Relaxed structures: Ba6InGaO10

Biaxial strain was applied to Ba6InGaO10 in the (001) plane. Positive strain is tensile. The atoms and the rest of the lattice relaxed, so that the only stress is the imposed one.

Ba6InGaO10 (I-42m), relaxed in r2SCAN+D3(BJ):
{"group": "I-42m", "cell": {"a": 7.204, "c": 12.142}, "sites": [["Ba", "4c", 0, 0.5, 0], ["Ba", "8i", 0.1716, 0.1716, 0.2499], ["Ga", "2a", 0, 0, 0], ["In", "2b", 0, 0, 0.5], ["O", "4d", 0, 0.5, 0.25], ["O", "8i", 0.1404, 0.1404, 0.9023], ["O", "8i", 0.1529, 0.1529, 0.6064]]}

Ba6InGaO10 (I-42m), -1.5% biaxial strain in the (001) plane, relaxed in r2SCAN:
{"group": "I-42m", "cell": {"a": 7.135, "c": 12.333}, "sites": [["Ba", "4c", 0, 0.5, 0], ["Ba", "8i", 0.1716, 0.1716, 0.25], ["Ga", "2a", 0, 0, 0], ["In", "2b", 0, 0, 0.5], ["O", "4d", 0, 0.5, 0.25], ["O", "8i", 0.1414, 0.1414, 0.9032], ["O", "8i", 0.1531, 0.1531, 0.6064]]}

Ba6InGaO10 (I-42m), -1.5% biaxial strain in the (001) plane, relaxed in PBEsol:
{"group": "I-42m", "cell": {"a": 7.042, "c": 12.261}, "sites": [["Ba", "4c", 0, 0.5, 0], ["Ba", "8i", 0.1708, 0.1708, 0.2504], ["Ga", "2a", 0, 0, 0], ["In", "2b", 0, 0, 0.5], ["O", "4d", 0, 0.5, 0.25], ["O", "8i", 0.1436, 0.1436, 0.9023], ["O", "8i", 0.155, 0.155, 0.6071]]}

Ba6InGaO10 (I-42m), -1.5% biaxial strain in the (001) plane, relaxed in r2SCAN+D3(BJ):
{"group": "I-42m", "cell": {"a": 7.095, "c": 12.299}, "sites": [["Ba", "4c", 0, 0.5, 0], ["Ba", "8i", 0.1709, 0.1709, 0.2501], ["Ga", "2a", 0, 0, 0], ["In", "2b", 0, 0, 0.5], ["O", "4d", 0, 0.5, 0.25], ["O", "8i", 0.1419, 0.1419, 0.903], ["O", "8i", 0.154, 0.154, 0.6061]]}

Ba6InGaO10 (I-42m), -1.5% biaxial strain in the (001) plane, relaxed in HSE06:
{"group": "I-42m", "cell": {"a": 7.126, "c": 12.323}, "sites": [["Ba", "4c", 0, 0.5, 0], ["Ba", "8i", 0.1721, 0.1721, 0.2494], ["Ga", "2a", 0, 0, 0], ["In", "2b", 0, 0, 0.5], ["O", "4d", 0, 0.5, 0.25], ["O", "8i", 0.1406, 0.1406, 0.9025], ["O", "8i", 0.1526, 0.1526, 0.6064]]}

Ba6InGaO10 (I-42m), +1.5% biaxial strain in the (001) plane, relaxed in r2SCAN:
{"group": "I-42m", "cell": {"a": 7.352, "c": 12.018}, "sites": [["Ba", "4c", 0, 0.5, 0], ["Ba", "8i", 0.1731, 0.1731, 0.2496], ["Ga", "2a", 0, 0, 0], ["In", "2b", 0, 0, 0.5], ["O", "4d", 0, 0.5, 0.25], ["O", "8i", 0.1384, 0.1384, 0.9018], ["O", "8i", 0.1511, 0.1511, 0.6069]]}

Ba6InGaO10 (I-42m), +1.5% biaxial strain in the (001) plane, relaxed in PBEsol:
{"group": "I-42m", "cell": {"a": 7.256, "c": 11.948}, "sites": [["Ba", "4c", 0, 0.5, 0], ["Ba", "8i", 0.1723, 0.1723, 0.25], ["Ga", "2a", 0, 0, 0], ["In", "2b", 0, 0, 0.5], ["O", "4d", 0, 0.5, 0.25], ["O", "8i", 0.1406, 0.1406, 0.901], ["O", "8i", 0.1528, 0.1528, 0.6077]]}

Ba6InGaO10 (I-42m), +1.5% biaxial strain in the (001) plane, relaxed in r2SCAN+D3(BJ):
{"group": "I-42m", "cell": {"a": 7.312, "c": 11.985}, "sites": [["Ba", "4c", 0, 0.5, 0], ["Ba", "8i", 0.1724, 0.1724, 0.2497], ["Ga", "2a", 0, 0, 0], ["In", "2b", 0, 0, 0.5], ["O", "4d", 0, 0.5, 0.25], ["O", "8i", 0.1389, 0.1389, 0.9016], ["O", "8i", 0.1519, 0.1519, 0.6067]]}

Ba6InGaO10 (I-42m), +1.5% biaxial strain in the (001) plane, relaxed in HSE06:
{"group": "I-42m", "cell": {"a": 7.343, "c": 12.026}, "sites": [["Ba", "4c", 0, 0.5, 0], ["Ba", "8i", 0.1737, 0.1737, 0.2489], ["Ga", "2a", 0, 0, 0], ["In", "2b", 0, 0, 0.5], ["O", "4d", 0, 0.5, 0.25], ["O", "8i", 0.1373, 0.1373, 0.9009], ["O", "8i", 0.1505, 0.1505, 0.6069]]}

Ba6InGaO10 (I-42m), +3% biaxial strain in the (001) plane, relaxed in r2SCAN:
{"group": "I-42m", "cell": {"a": 7.461, "c": 11.86}, "sites": [["Ba", "4c", 0, 0.5, 0], ["Ba", "8i", 0.1741, 0.1741, 0.2494], ["Ga", "2a", 0, 0, 0], ["In", "2b", 0, 0, 0.5], ["O", "4d", 0, 0.5, 0.25], ["O", "8i", 0.137, 0.137, 0.9011], ["O", "8i", 0.1502, 0.1502, 0.6071]]}

Ba6InGaO10 (I-42m), +3% biaxial strain in the (001) plane, relaxed in PBEsol:
{"group": "I-42m", "cell": {"a": 7.364, "c": 11.79}, "sites": [["Ba", "4c", 0, 0.5, 0], ["Ba", "8i", 0.1733, 0.1733, 0.2498], ["Ga", "2a", 0, 0, 0], ["In", "2b", 0, 0, 0.5], ["O", "4d", 0, 0.5, 0.25], ["O", "8i", 0.1391, 0.1391, 0.9002], ["O", "8i", 0.152, 0.152, 0.6078]]}

Ba6InGaO10 (I-42m), +3% biaxial strain in the (001) plane, relaxed in r2SCAN+D3(BJ):
{"group": "I-42m", "cell": {"a": 7.42, "c": 11.826}, "sites": [["Ba", "4c", 0, 0.5, 0], ["Ba", "8i", 0.1733, 0.1733, 0.2496], ["Ga", "2a", 0, 0, 0], ["In", "2b", 0, 0, 0.5], ["O", "4d", 0, 0.5, 0.25], ["O", "8i", 0.1375, 0.1375, 0.9009], ["O", "8i", 0.1511, 0.1511, 0.6067]]}

Ba6InGaO10 (I-42m), +3% biaxial strain in the (001) plane, relaxed in HSE06:
{"group": "I-42m", "cell": {"a": 7.451, "c": 11.877}, "sites": [["Ba", "4c", 0, 0.5, 0], ["Ba", "8i", 0.1748, 0.1748, 0.2487], ["Ga", "2a", 0, 0, 0], ["In", "2b", 0, 0, 0.5], ["O", "4d", 0, 0.5, 0.25], ["O", "8i", 0.1357, 0.1357, 0.9001], ["O", "8i", 0.1498, 0.1498, 0.6069]]}

Ba6InGaO10 (I-42m), +3% biaxial strain in the (001) plane, other dimensions held, relaxed in r2SCAN:
{"group": "I-42m", "cell": {"a": 7.461, "c": 12.176}, "sites": [["Ba", "4c", 0, 0.5, 0], ["Ba", "8i", 0.1758, 0.1758, 0.2491], ["Ga", "2a", 0, 0, 0], ["In", "2b", 0, 0, 0.5], ["O", "4d", 0, 0.5, 0.25], ["O", "8i", 0.1363, 0.1363, 0.902], ["O", "8i", 0.1488, 0.1488, 0.6071]]}

Ba6InGaO10 (I-42m), +3% biaxial strain in the (001) plane, other dimensions held, relaxed in PBEsol:
{"group": "I-42m", "cell": {"a": 7.364, "c": 12.105}, "sites": [["Ba", "4c", 0, 0.5, 0], ["Ba", "8i", 0.1751, 0.1751, 0.2495], ["Ga", "2a", 0, 0, 0], ["In", "2b", 0, 0, 0.5], ["O", "4d", 0, 0.5, 0.25], ["O", "8i", 0.1384, 0.1384, 0.901], ["O", "8i", 0.1505, 0.1505, 0.6079]]}

Ba6InGaO10 (I-42m), +3% biaxial strain in the (001) plane, other dimensions held, relaxed in r2SCAN+D3(BJ):
{"group": "I-42m", "cell": {"a": 7.42, "c": 12.143}, "sites": [["Ba", "4c", 0, 0.5, 0], ["Ba", "8i", 0.1749, 0.1749, 0.2492], ["Ga", "2a", 0, 0, 0], ["In", "2b", 0, 0, 0.5], ["O", "4d", 0, 0.5, 0.25], ["O", "8i", 0.1368, 0.1368, 0.9017], ["O", "8i", 0.1497, 0.1497, 0.6069]]}

Ba6InGaO10 (I-42m), +3% biaxial strain in the (001) plane, other dimensions held, relaxed in HSE06:
{"group": "I-42m", "cell": {"a": 7.451, "c": 12.174}, "sites": [["Ba", "4c", 0, 0.5, 0], ["Ba", "8i", 0.1766, 0.1766, 0.2483], ["Ga", "2a", 0, 0, 0], ["In", "2b", 0, 0, 0.5], ["O", "4d", 0, 0.5, 0.25], ["O", "8i", 0.135, 0.135, 0.901], ["O", "8i", 0.1489, 0.1489, 0.6065]]}
